Relaxed structures: Ag2Cu2Al3

In Ag2Cu2Al3, one Cu atom in 8 (next to 6 Al and 6 Cu) was replaced by Co, Ni or Pd. All runs used one cell of 28 atoms, in which the atoms and the lattice relaxed.

Ag2Cu2Al3 (R3m), relaxed in r2SCAN:
{"group": "R3m", "cell": {"a": 2.834, "c": 45.074}, "sites": [["Ag", "3a", 0, 0, 0.1477], ["Ag", "3a", 0, 0, 0.4271], ["Al", "3a", 0, 0, 0.5729], ["Al", "3a", 0, 0, 0.7112], ["Al", "3a", 0, 0, 0.9943], ["Cu", "3a", 0, 0, 0.284], ["Cu", "3a", 0, 0, 0.8628]]}

Ag2Cu2Al3 (R3m), relaxed in PBEsol:
{"group": "R3m", "cell": {"a": 2.832, "c": 44.652}, "sites": [["Ag", "3a", 0, 0, 0.5726], ["Ag", "3a", 0, 0, 0.8524], ["Al", "3a", 0, 0, 0.0056], ["Al", "3a", 0, 0, 0.2882], ["Al", "3a", 0, 0, 0.4274], ["Cu", "3a", 0, 0, 0.1376], ["Cu", "3a", 0, 0, 0.7161]]}

Ag2Cu2Al3 (R3m), relaxed in r2SCAN+rVV10:
{"group": "R3m", "cell": {"a": 2.822, "c": 44.951}, "sites": [["Ag", "3a", 0, 0, 0.1476], ["Ag", "3a", 0, 0, 0.4274], ["Al", "3a", 0, 0, 0.5727], ["Al", "3a", 0, 0, 0.7114], ["Al", "3a", 0, 0, 0.9944], ["Cu", "3a", 0, 0, 0.2839], ["Cu", "3a", 0, 0, 0.8626]]}

Ag2Cu2Al3 (R3m), relaxed in HSE06:
{"group": "R3m", "cell": {"a": 2.865, "c": 45.327}, "sites": [["Ag", "3a", 0, 0, 0.5733], ["Ag", "3a", 0, 0, 0.8528], ["Al", "3a", 0, 0, 0.0052], ["Al", "3a", 0, 0, 0.2888], ["Al", "3a", 0, 0, 0.4269], ["Cu", "3a", 0, 0, 0.1373], ["Cu", "3a", 0, 0, 0.7157]]}

Ag2Cu2Al3 (R3m), relaxed in HISS:
{"group": "R3m", "cell": {"a": 2.856, "c": 45.376}, "sites": [["Ag", "3a", 0, 0, 0.5733], ["Ag", "3a", 0, 0, 0.8528], ["Al", "3a", 0, 0, 0.0052], ["Al", "3a", 0, 0, 0.2889], ["Al", "3a", 0, 0, 0.4269], ["Cu", "3a", 0, 0, 0.1372], ["Cu", "3a", 0, 0, 0.7157]]}

Co substituting for Cu (next to 6 Al and 6 Cu) in Ag2Cu2Al3 (R3m), 1 in 8, relaxed in r2SCAN:
{"group": "R3m", "cell": {"a": 5.649, "c": 44.971}, "sites": [["Ag", "3a", 0, 0, 0.1473], ["Ag", "3a", 0, 0, 0.4275], ["Ag", "9b", 0.0007, 0.5003, 0.4271], ["Ag", "9b", 0.1669, 0.3339, 0.4815], ["Al", "3a", 0, 0, 0.5721], ["Al", "3a", 0, 0, 0.7105], ["Al", "3a", 0, 0, 0.9944], ["Al", "9b", 0.0056, 0.5028, 0.9931], ["Al", "9b", 0.1669, 0.3338, 0.0445], ["Al", "9b", 0.1701, 0.3401, 0.9073], ["Co", "3a", 0, 0, 0.2839], ["Cu", "3a", 0, 0, 0.8639], ["Cu", "9b", 0.0001, 0.5001, 0.2838], ["Cu", "9b", 0.0065, 0.5032, 0.8629]]}

Co substituting for Cu (next to 6 Al and 6 Cu) in Ag2Cu2Al3 (R3m), 1 in 8, relaxed in PBEsol:
{"group": "R3m", "cell": {"a": 5.64, "c": 44.596}, "sites": [["Ag", "3a", 0, 0, 0.5722], ["Ag", "3a", 0, 0, 0.8528], ["Ag", "9b", 0.0006, 0.5003, 0.852], ["Ag", "9b", 0.167, 0.334, 0.9059], ["Al", "3a", 0, 0, 0.0056], ["Al", "3a", 0, 0, 0.2888], ["Al", "3a", 0, 0, 0.4282], ["Al", "9b", 0.0005, 0.5002, 0.2882], ["Al", "9b", 0.0065, 0.5032, 0.4264], ["Al", "9b", 0.1694, 0.3388, 0.3402], ["Co", "3a", 0, 0, 0.7163], ["Cu", "3a", 0, 0, 0.1365], ["Cu", "9b", 0.1668, 0.3337, 0.0496], ["Cu", "9b", 0.17, 0.3399, 0.4709]]}

Co substituting for Cu (next to 6 Al and 6 Cu) in Ag2Cu2Al3 (R3m), 1 in 8, relaxed in r2SCAN+rVV10:
{"group": "R3m", "cell": {"a": 5.626, "c": 44.832}, "sites": [["Ag", "3a", 0, 0, 0.1473], ["Ag", "3a", 0, 0, 0.4277], ["Ag", "9b", 0.0006, 0.5003, 0.4273], ["Ag", "9b", 0.1669, 0.3339, 0.4814], ["Al", "3a", 0, 0, 0.572], ["Al", "3a", 0, 0, 0.7107], ["Al", "3a", 0, 0, 0.9945], ["Al", "9b", 0.0053, 0.5027, 0.9932], ["Al", "9b", 0.1669, 0.3338, 0.0446], ["Al", "9b", 0.1699, 0.3399, 0.9071], ["Co", "3a", 0, 0, 0.2838], ["Cu", "3a", 0, 0, 0.8637], ["Cu", "9b", 0.0001, 0.5001, 0.2838], ["Cu", "9b", 0.006, 0.503, 0.8627]]}

Co substituting for Cu (next to 6 Al and 6 Cu) in Ag2Cu2Al3 (R3m), 1 in 8, relaxed in HSE06:
{"group": "R3m", "cell": {"a": 5.696, "c": 45.226}, "sites": [["Ag", "3a", 0, 0, 0.5729], ["Ag", "3a", 0, 0, 0.8532], ["Ag", "9b", 0.0008, 0.5004, 0.8522], ["Ag", "9b", 0.1671, 0.3341, 0.9066], ["Al", "3a", 0, 0, 0.0052], ["Al", "3a", 0, 0, 0.2896], ["Al", "3a", 0, 0, 0.4281], ["Al", "9b", 0.0003, 0.5002, 0.2889], ["Al", "9b", 0.0097, 0.5049, 0.4254], ["Al", "9b", 0.1704, 0.3409, 0.3403], ["Co", "3a", 0, 0, 0.7159], ["Cu", "3a", 0, 0, 0.1357], ["Cu", "9b", 0.1667, 0.3334, 0.0493], ["Cu", "9b", 0.1707, 0.3415, 0.4704]]}

Ni substituting for Cu (next to 6 Al and 6 Cu) in Ag2Cu2Al3 (R3m), 1 in 8, relaxed in r2SCAN:
{"group": "R3m", "cell": {"a": 5.655, "c": 44.968}, "sites": [["Ag", "3a", 0, 0, 0.5727], ["Ag", "3a", 0, 0, 0.8526], ["Ag", "9b", 0.0003, 0.5002, 0.852], ["Ag", "9b", 0.1669, 0.3338, 0.9063], ["Al", "3a", 0, 0, 0.0057], ["Al", "3a", 0, 0, 0.2893], ["Al", "3a", 0, 0, 0.4276], ["Al", "9b", 0.0005, 0.5003, 0.2889], ["Al", "9b", 0.0044, 0.5022, 0.4263], ["Al", "9b", 0.1685, 0.337, 0.3399], ["Cu", "3a", 0, 0, 0.1364], ["Cu", "9b", 0.1669, 0.3337, 0.0495], ["Cu", "9b", 0.1689, 0.3379, 0.4704], ["Ni", "3a", 0, 0, 0.716]]}

Ni substituting for Cu (next to 6 Al and 6 Cu) in Ag2Cu2Al3 (R3m), 1 in 8, relaxed in PBEsol:
{"group": "R3m", "cell": {"a": 5.647, "c": 44.601}, "sites": [["Ag", "3a", 0, 0, 0.5724], ["Ag", "3a", 0, 0, 0.8527], ["Ag", "9b", 0.0003, 0.5002, 0.8521], ["Ag", "9b", 0.1669, 0.3338, 0.906], ["Al", "3a", 0, 0, 0.0056], ["Al", "3a", 0, 0, 0.2887], ["Al", "3a", 0, 0, 0.4279], ["Al", "9b", 0.0005, 0.5003, 0.2883], ["Al", "9b", 0.0043, 0.5021, 0.4266], ["Al", "9b", 0.1684, 0.3369, 0.3399], ["Cu", "3a", 0, 0, 0.1369], ["Cu", "9b", 0.1668, 0.3337, 0.0496], ["Cu", "9b", 0.1689, 0.3378, 0.4708], ["Ni", "3a", 0, 0, 0.7161]]}

Ni substituting for Cu (next to 6 Al and 6 Cu) in Ag2Cu2Al3 (R3m), 1 in 8, relaxed in r2SCAN+rVV10:
{"group": "R3m", "cell": {"a": 5.634, "c": 44.818}, "sites": [["Ag", "3a", 0, 0, 0.6474], ["Ag", "3a", 0, 0, 0.9275], ["Ag", "9b", 0.0004, 0.5002, 0.9273], ["Ag", "9b", 0.1668, 0.3337, 0.9813], ["Al", "3a", 0, 0, 0.0723], ["Al", "3a", 0, 0, 0.2109], ["Al", "3a", 0, 0, 0.4944], ["Al", "9b", 0.0035, 0.5018, 0.4935], ["Al", "9b", 0.1669, 0.3339, 0.5446], ["Al", "9b", 0.1688, 0.3376, 0.4068], ["Cu", "3a", 0, 0, 0.3633], ["Cu", "9b", 0.0003, 0.5001, 0.7838], ["Cu", "9b", 0.0041, 0.5021, 0.3627], ["Ni", "3a", 0, 0, 0.7839]]}

Ni substituting for Cu (next to 6 Al and 6 Cu) in Ag2Cu2Al3 (R3m), 1 in 8, relaxed in HSE06:
{"group": "R3m", "cell": {"a": 5.708, "c": 45.233}, "sites": [["Ag", "3a", 0, 0, 0.147], ["Ag", "3a", 0, 0, 0.427], ["Ag", "9b", 0.0005, 0.5002, 0.4267], ["Ag", "9b", 0.1669, 0.3338, 0.481], ["Al", "3a", 0, 0, 0.5724], ["Al", "3a", 0, 0, 0.7106], ["Al", "3a", 0, 0, 0.9947], ["Al", "9b", 0.0049, 0.5025, 0.9934], ["Al", "9b", 0.1671, 0.3341, 0.0444], ["Al", "9b", 0.1696, 0.3393, 0.9075], ["Cu", "3a", 0, 0, 0.8638], ["Cu", "9b", 0.0003, 0.5002, 0.2841], ["Cu", "9b", 0.0053, 0.5026, 0.863], ["Ni", "3a", 0, 0, 0.2843]]}

Pd substituting for Cu (next to 6 Al and 6 Cu) in Ag2Cu2Al3 (R3m), 1 in 8, relaxed in r2SCAN:
{"group": "R3m", "cell": {"a": 5.675, "c": 45.168}, "sites": [["Ag", "3a", 0, 0, 0.5727], ["Ag", "3a", 0, 0, 0.8524], ["Ag", "9b", 0.0001, 0.5, 0.5727], ["Ag", "9b", 0.1667, 0.3334, 0.1856], ["Al", "3a", 0, 0, 0.0054], ["Al", "3a", 0, 0, 0.2883], ["Al", "3a", 0, 0, 0.4275], ["Al", "9b", 0.0001, 0.5, 0.2885], ["Al", "9b", 0.0029, 0.5015, 0.0053], ["Al", "9b", 0.1678, 0.3356, 0.761], ["Cu", "3a", 0, 0, 0.1375], ["Cu", "9b", 0.0008, 0.5004, 0.7161], ["Cu", "9b", 0.1667, 0.3335, 0.4707], ["Pd", "3a", 0, 0, 0.7161]]}

Pd substituting for Cu (next to 6 Al and 6 Cu) in Ag2Cu2Al3 (R3m), 1 in 8, relaxed in PBEsol:
{"group": "R3m", "cell": {"a": 5.664, "c": 44.8}, "sites": [["Ag", "3a", 0, 0, 0.1475], ["Ag", "3a", 0, 0, 0.4276], ["Ag", "9b", 0.0001, 0.5, 0.1476], ["Ag", "9b", 0.1667, 0.3334, 0.761], ["Al", "3a", 0, 0, 0.5722], ["Al", "3a", 0, 0, 0.7124], ["Al", "3a", 0, 0, 0.9946], ["Al", "9b", 0.0022, 0.5011, 0.5721], ["Al", "9b", 0.1667, 0.3333, 0.0454], ["Al", "9b", 0.1682, 0.3365, 0.328], ["Cu", "3a", 0, 0, 0.8621], ["Cu", "9b", 0.0006, 0.5003, 0.8622], ["Cu", "9b", 0.167, 0.334, 0.6171], ["Pd", "3a", 0, 0, 0.2838]]}

Pd substituting for Cu (next to 6 Al and 6 Cu) in Ag2Cu2Al3 (R3m), 1 in 8, relaxed in r2SCAN+rVV10:
{"group": "R3m", "cell": {"a": 5.653, "c": 45.023}, "sites": [["Ag", "3a", 0, 0, 0.1476], ["Ag", "3a", 0, 0, 0.4275], ["Ag", "9b", 0.0001, 0.5, 0.1476], ["Ag", "9b", 0.1667, 0.3334, 0.7609], ["Al", "3a", 0, 0, 0.5724], ["Al", "3a", 0, 0, 0.7119], ["Al", "3a", 0, 0, 0.9946], ["Al", "9b", 0.0023, 0.5012, 0.5722], ["Al", "9b", 0.1667, 0.3334, 0.045], ["Al", "9b", 0.1681, 0.3363, 0.3281], ["Cu", "3a", 0, 0, 0.8623], ["Cu", "9b", 0.1667, 0.3334, 0.1957], ["Cu", "9b", 0.167, 0.3341, 0.6172], ["Pd", "3a", 0, 0, 0.2838]]}

Pd substituting for Cu (next to 6 Al and 6 Cu) in Ag2Cu2Al3 (R3m), 1 in 8, relaxed in HSE06:
{"group": "R3m", "cell": {"a": 5.725, "c": 45.448}, "sites": [["Ag", "3a", 0, 0, 0.573], ["Ag", "3a", 0, 0, 0.8529], ["Ag", "9b", 0, 0.5, 0.5731], ["Ag", "9b", 0.1667, 0.3333, 0.186], ["Al", "3a", 0, 0, 0.005], ["Al", "3a", 0, 0, 0.2883], ["Al", "3a", 0, 0, 0.4275], ["Al", "9b", 0.0003, 0.5001, 0.2885], ["Al", "9b", 0.0022, 0.5011, 0.0053], ["Al", "9b", 0.1673, 0.3345, 0.7606], ["Cu", "3a", 0, 0, 0.1373], ["Cu", "9b", 0.0007, 0.5003, 0.7159], ["Cu", "9b", 0.1677, 0.3355, 0.4707], ["Pd", "3a", 0, 0, 0.7158]]}

Pd substituting for Cu (next to 6 Al and 6 Cu) in Ag2Cu2Al3 (R3m), 1 in 8, relaxed in HISS:
{"group": "R3m", "cell": {"a": 5.708, "c": 45.488}, "sites": [["Ag", "3a", 0, 0, 0.6471], ["Ag", "3a", 0, 0, 0.9269], ["Ag", "9b", 0, 0.5, 0.6473], ["Ag", "9b", 0.1667, 0.3334, 0.2603], ["Al", "3a", 0, 0, 0.0726], ["Al", "3a", 0, 0, 0.2115], ["Al", "3a", 0, 0, 0.495], ["Al", "9b", 0.0013, 0.5006, 0.0728], ["Al", "9b", 0.1668, 0.3336, 0.5447], ["Al", "9b", 0.1677, 0.3354, 0.8281], ["Cu", "3a", 0, 0, 0.3627], ["Cu", "9b", 0.0018, 0.5009, 0.3627], ["Cu", "9b", 0.167, 0.3341, 0.1175], ["Pd", "3a", 0, 0, 0.7842]]}
